Relaxed structures: Zr2CS

In Zr2CS, one S atom in 8 was replaced by P, Cl or Se. All runs used one cell of 32 atoms, in which the atoms and the lattice relaxed.

P substituting for S in Zr2CS (P63/mmc), 1 in 8, relaxed in r2SCAN:
{"group": "P-6m2", "cell": {"a": 6.864, "c": 12.194}, "sites": [["C", "2i", "2/3", "1/3", 0.2502], ["C", "6n", 0.1667, 0.3333, 0.2501], ["P", "1a", 0, 0, 0], ["S", "1d", "1/3", "2/3", 0.5], ["S", "3j", 0.0007, 0.5003, 0], ["S", "3k", 0.3333, 0.1667, 0.5], ["Zr", "2g", 0, 0, 0.3505], ["Zr", "2h", "1/3", "2/3", 0.1496], ["Zr", "6n", 0.3311, 0.1656, 0.1482], ["Zr", "6n", 0.5, 0, 0.3503]]}

P substituting for S in Zr2CS (P63/mmc), 1 in 8, relaxed in PBEsol:
{"group": "P-6m2", "cell": {"a": 6.781, "c": 12.106}, "sites": [["C", "2i", "2/3", "1/3", 0.2503], ["C", "6n", 0.1666, 0.3333, 0.2501], ["P", "1a", 0, 0, 0], ["S", "1d", "1/3", "2/3", 0.5], ["S", "3j", 0.0006, 0.5003, 0], ["S", "3k", 0.3333, "1/6", 0.5], ["Zr", "2g", 0, 0, 0.3515], ["Zr", "2h", "1/3", "2/3", 0.1487], ["Zr", "6n", 0, 0.5, 0.3513], ["Zr", "6n", 0.332, 0.166, 0.1477]]}

Cl substituting for S in Zr2CS (P63/mmc), 1 in 8, relaxed in r2SCAN:
{"group": "P-6m2", "cell": {"a": 6.856, "c": 12.237}, "sites": [["C", "2i", "2/3", "1/3", 0.2522], ["C", "6n", 0.1667, 0.3333, 0.2504], ["Cl", "1a", 0, 0, 0], ["S", "1d", "1/3", "2/3", 0.5], ["S", "3j", 0.5007, 0.0014, 0], ["S", "3k", 0.3329, 0.1664, 0.5], ["Zr", "2g", 0, 0, 0.35], ["Zr", "2h", "1/3", "2/3", 0.1504], ["Zr", "6n", 0.0005, 0.5002, 0.3512], ["Zr", "6n", 0.3399, 0.1699, 0.1533]]}

Cl substituting for S in Zr2CS (P63/mmc), 1 in 8, relaxed in PBEsol:
{"group": "P-6m2", "cell": {"a": 6.774, "c": 12.138}, "sites": [["C", "2i", "2/3", "1/3", 0.2519], ["C", "6n", 0.1667, 0.3334, 0.2504], ["Cl", "1a", 0, 0, 0], ["S", "1d", "1/3", "2/3", 0.5], ["S", "3j", 0.5007, 0.0015, 0], ["S", "3k", 0.3329, 0.1664, 0.5], ["Zr", "2g", 0, 0, 0.351], ["Zr", "2h", "1/3", "2/3", 0.1493], ["Zr", "6n", 0.0005, 0.5002, 0.3519], ["Zr", "6n", 0.3388, 0.1694, 0.1518]]}

Se substituting for S in Zr2CS (P63/mmc), 1 in 8, relaxed in r2SCAN:
{"group": "P-6m2", "cell": {"a": 6.87, "c": 12.245}, "sites": [["C", "2i", "2/3", "1/3", 0.2525], ["C", "6n", 0.1668, 0.3335, 0.251], ["S", "1d", "1/3", "2/3", 0.5], ["S", "3j", 0.5004, 0.0009, 0], ["S", "3k", 0.3331, 0.1665, 0.5], ["Se", "1a", 0, 0, 0], ["Zr", "2g", 0, 0, 0.3505], ["Zr", "2h", "1/3", "2/3", 0.1504], ["Zr", "6n", 0.0006, 0.5003, 0.3511], ["Zr", "6n", 0.3373, 0.1686, 0.1522]]}

Se substituting for S in Zr2CS (P63/mmc), 1 in 8, relaxed in PBEsol:
{"group": "P-6m2", "cell": {"a": 6.788, "c": 12.154}, "sites": [["C", "2i", "2/3", "1/3", 0.2527], ["C", "6n", 0.1668, 0.3336, 0.2509], ["S", "1d", "1/3", "2/3", 0.5], ["S", "3j", 0.5005, 0.001, 0], ["S", "3k", 0.3331, 0.1665, 0.5], ["Se", "1a", 0, 0, 0], ["Zr", "2g", 0, 0, 0.3515], ["Zr", "2h", "1/3", "2/3", 0.1494], ["Zr", "6n", 0.0007, 0.5004, 0.3521], ["Zr", "6n", 0.3375, 0.1687, 0.1514]]}
